Relaxed structures: MgNi2Al

In MgNi2Al, every Mg atom was replaced by Li, Ca, Cd or In. Each began in the structure of MgNi2Al, and the atoms and the lattice relaxed within its symmetry.

MgNi2Al (P4/mmm), relaxed in LDA (VASP):
{"group": "P4/mmm", "cell": {"a": 2.843, "c": 6.086}, "sites": [["Al", "1b", 0, 0, 0.5], ["Mg", "1a", 0, 0, 0], ["Ni", "2h", 0.5, 0.5, 0.2764]]}

MgNi2Al (P4/mmm), relaxed in r2SCAN+rVV10 (our DFT code):
{"group": "P4/mmm", "cell": {"a": 2.857, "c": 6.191}, "sites": [["Al", "1b", 0, 0, 0.5], ["Mg", "1a", 0, 0, 0], ["Ni", "2h", 0.5, 0.5, 0.2768]]}

LiNi2Al (P4/mmm), relaxed in PBEsol (our DFT code):
{"group": "P4/mmm", "cell": {"a": 2.834, "c": 5.545}, "sites": [["Al", "1b", 0, 0, 0.5], ["Li", "1a", 0, 0, 0], ["Ni", "2h", 0.5, 0.5, 0.2487]]}

LiNi2Al (P4/mmm), relaxed in LDA (VASP):
{"group": "P4/mmm", "cell": {"a": 2.808, "c": 5.476}, "sites": [["Al", "1b", 0, 0, 0.5], ["Li", "1a", 0, 0, 0], ["Ni", "2h", 0.5, 0.5, 0.2478]]}

LiNi2Al (P4/mmm), relaxed in r2SCAN+rVV10 (our DFT code):
{"group": "P4/mmm", "cell": {"a": 2.829, "c": 5.534}, "sites": [["Al", "1b", 0, 0, 0.5], ["Li", "1a", 0, 0, 0], ["Ni", "2h", 0.5, 0.5, 0.2484]]}

LiNi2Al (P4/mmm), relaxed in HSE06 (our DFT code):
{"group": "P4/mmm", "cell": {"a": 2.81, "c": 5.747}, "sites": [["Al", "1b", 0, 0, 0.5], ["Li", "1a", 0, 0, 0], ["Ni", "2h", 0.5, 0.5, 0.2557]]}

CaNi2Al (P4/mmm), relaxed in PBEsol (our DFT code):
{"group": "P4/mmm", "cell": {"a": 3.021, "c": 6.569}, "sites": [["Al", "1b", 0, 0, 0.5], ["Ca", "1a", 0, 0, 0], ["Ni", "2h", 0.5, 0.5, 0.3066]]}

CaNi2Al (P4/mmm), relaxed in LDA (VASP):
{"group": "P4/mmm", "cell": {"a": 2.986, "c": 6.478}, "sites": [["Al", "1b", 0, 0, 0.5], ["Ca", "1a", 0, 0, 0], ["Ni", "2h", 0.5, 0.5, 0.3053]]}

CaNi2Al (P4/mmm), relaxed in r2SCAN+rVV10 (our DFT code):
{"group": "P4/mmm", "cell": {"a": 3.011, "c": 6.626}, "sites": [["Al", "1b", 0, 0, 0.5], ["Ca", "1a", 0, 0, 0], ["Ni", "2h", 0.5, 0.5, 0.307]]}

CaNi2Al (P4/mmm), relaxed in HSE06 (our DFT code):
{"group": "P4/mmm", "cell": {"a": 3.03, "c": 6.694}, "sites": [["Al", "1b", 0, 0, 0.5], ["Ca", "1a", 0, 0, 0], ["Ni", "2h", 0.5, 0.5, 0.3083]]}

CdNi2Al (P4/mmm), relaxed in PBEsol (our DFT code):
{"group": "P4/mmm", "cell": {"a": 2.848, "c": 6.441}, "sites": [["Al", "1b", 0, 0, 0.5], ["Cd", "1a", 0, 0, 0], ["Ni", "2h", 0.5, 0.5, 0.2854]]}

CdNi2Al (P4/mmm), relaxed in LDA (VASP):
{"group": "P4/mmm", "cell": {"a": 2.827, "c": 6.367}, "sites": [["Al", "1b", 0, 0, 0.5], ["Cd", "1a", 0, 0, 0], ["Ni", "2h", 0.5, 0.5, 0.2857]]}

CdNi2Al (P4/mmm), relaxed in r2SCAN+rVV10 (our DFT code):
{"group": "P4/mmm", "cell": {"a": 2.838, "c": 6.484}, "sites": [["Al", "1b", 0, 0, 0.5], ["Cd", "1a", 0, 0, 0], ["Ni", "2h", 0.5, 0.5, 0.2859]]}

CdNi2Al (P4/mmm), relaxed in HSE06 (our DFT code):
{"group": "P4/mmm", "cell": {"a": 2.858, "c": 6.509}, "sites": [["Al", "1b", 0, 0, 0.5], ["Cd", "1a", 0, 0, 0], ["Ni", "2h", 0.5, 0.5, 0.2896]]}

InNi2Al (P4/mmm), relaxed in r2SCAN (our DFT code) (doubtful):
{"group": "P4/mmm", "cell": {"a": 2.928, "c": 6.265}, "sites": [["Al", "1b", 0, 0, 0.5], ["In", "1a", 0, 0, 0], ["Ni", "2h", 0.5, 0.5, 0.2842]]}

InNi2Al (P4/mmm), relaxed in PBEsol (our DFT code):
{"group": "P4/mmm", "cell": {"a": 2.923, "c": 6.237}, "sites": [["Al", "1b", 0, 0, 0.5], ["In", "1a", 0, 0, 0], ["Ni", "2h", 0.5, 0.5, 0.2837]]}

InNi2Al (P4/mmm), relaxed in LDA (VASP):
{"group": "P4/mmm", "cell": {"a": 2.897, "c": 6.17}, "sites": [["Al", "1b", 0, 0, 0.5], ["In", "1a", 0, 0, 0], ["Ni", "2h", 0.5, 0.5, 0.2834]]}

InNi2Al (P4/mmm), relaxed in r2SCAN+rVV10 (our DFT code):
{"group": "P4/mmm", "cell": {"a": 2.919, "c": 6.241}, "sites": [["Al", "1b", 0, 0, 0.5], ["In", "1a", 0, 0, 0], ["Ni", "2h", 0.5, 0.5, 0.2836]]}

InNi2Al (P4/mmm), relaxed in HSE06 (our DFT code):
{"group": "P4/mmm", "cell": {"a": 2.937, "c": 6.235}, "sites": [["Al", "1b", 0, 0, 0.5], ["In", "1a", 0, 0, 0], ["Ni", "2h", 0.5, 0.5, 0.2845]]}

LiNi2Al (P4/mmm), held on the lattice of MgNi2Al, relaxed in r2SCAN (our DFT code):
{"group": "P4/mmm", "cell": {"a": 2.864, "c": 6.211}, "sites": [["Al", "1b", 0, 0, 0.5], ["Li", "1a", 0, 0, 0], ["Ni", "2h", 0.5, 0.5, 0.2721]]}

LiNi2Al (P4/mmm), held on the lattice of MgNi2Al, relaxed in PBEsol (our DFT code):
{"group": "P4/mmm", "cell": {"a": 2.862, "c": 6.203}, "sites": [["Al", "1b", 0, 0, 0.5], ["Li", "1a", 0, 0, 0], ["Ni", "2h", 0.5, 0.5, 0.2716]]}

LiNi2Al (P4/mmm), held on the lattice of MgNi2Al, relaxed in LDA (VASP):
{"group": "P4/mmm", "cell": {"a": 2.843, "c": 6.086}, "sites": [["Al", "1b", 0, 0, 0.5], ["Li", "1a", 0, 0, 0], ["Ni", "2h", 0.5, 0.5, 0.2699]]}

LiNi2Al (P4/mmm), held on the lattice of MgNi2Al, relaxed in r2SCAN+rVV10 (our DFT code):
{"group": "P4/mmm", "cell": {"a": 2.857, "c": 6.191}, "sites": [["Al", "1b", 0, 0, 0.5], ["Li", "1a", 0, 0, 0], ["Ni", "2h", 0.5, 0.5, 0.2708]]}

LiNi2Al (P4/mmm), held on the lattice of MgNi2Al, relaxed in HSE06 (our DFT code):
{"group": "P4/mmm", "cell": {"a": 2.861, "c": 6.244}, "sites": [["Al", "1b", 0, 0, 0.5], ["Li", "1a", 0, 0, 0], ["Ni", "2h", 0.5, 0.5, 0.2757]]}
